Orthorhombic LaSc3As2P2 from first principles

LaSc3As2P2 was derived from LaY3As4 (Cmmm) by replacing Y by Sc, then making a 1 + 1 superlattice of As and P (001) planes ({110} on the underlying cubic axes).

Structure relaxed by r2SCAN in the program VASP. Relaxed separately: PBEsol (VASP) and the machine-learned potential MACE-MPA-0.

Computing times, on virtual CPUs of a shared Intel Xeon server
Method | k-points | One run
r2SCAN (VASP) | 10×6×6 | 1.9 min on 8 CPUs
PBEsol (VASP) | 10×6×6 | 4.6 min on 2 CPUs
rSCAN (VASP) | 10×6×6 | 8.7 min on 2 CPUs
HSE06 (VASP) | 10×6×6 | 53 min on 16 CPUs
MACE-MPA-0 | n/a | under 1 s on 1 CPU
One run is the wall time to compute the 8-atom cell from scratch, at fixed geometry with those k-points, plus any analysis of its bands, orbitals and charges, which differs between methods. HSE06 (VASP) takes its exact exchange from every second k-point along each axis.

The formation energy's elemental references include orthorhombic P. The density of states is a broadened average over interpolated bands, and can be 20% or more from the value at the Fermi level itself. The k-mesh alone can make changes of about 3% in the density of states, so its trend here is hardly resolved.

{"space_group": "Cmmm (No. 65)", "abc_angstrom": [7.904, 11.251, 3.955], "angles": [90, 90, 90], "sites": [["P", "4h", 0.2698, 0, 0.5], ["As", "4i", 0, 0.2599, 0], ["Sc", "2b", 0, 0.5, 0], ["Sc", "4f", 0.25, 0.25, 0.5], ["La", "2a", 0, 0, 0]]}

At 0 K, MACE-MPA-0 finds no imaginary vibration in a supercell of 64 atoms.

Formation energy (eV/atom): r2SCAN gives −1.625, PBEsol gives −1.425, MACE-MPA-0 gives −1.406
Volume per atom (Å³): r2SCAN gives 21.98, PBEsol gives 21.12, MACE-MPA-0 gives 21.85
Bulk modulus (GPa): MACE-MPA-0 gives 83
Density of states within 0.4 eV of E_F (states/eV per atom): r2SCAN gives 0.11, PBEsol gives 0.17

It has no band gap in r2SCAN. It has none in HSE06 either. r2SCAN in the program GPAW has no result, as it didn't converge within the allowed steps. PBEsol in the program GPAW has no result, as it didn't converge within the allowed steps.